Relaxed structures: EuGeP2

In EuGeP2, every Eu atom was replaced by Ca, Sr or Yb. Each began in the structure of EuGeP2, and the atoms and the lattice relaxed within its symmetry.

YbGeP2 (P3m1), held on the lattice of EuGeP2, relaxed in PBEsol (VASP):
{"group": "P3m1", "cell": {"a": 4.032, "c": 7.479}, "sites": [["Ge", "1a", 0, 0, 0.0296], ["P", "1a", 0, 0, 0.3256], ["P", "1b", "1/3", "2/3", 0.8976], ["Yb", "1b", "1/3", "2/3", 0.4972]]}
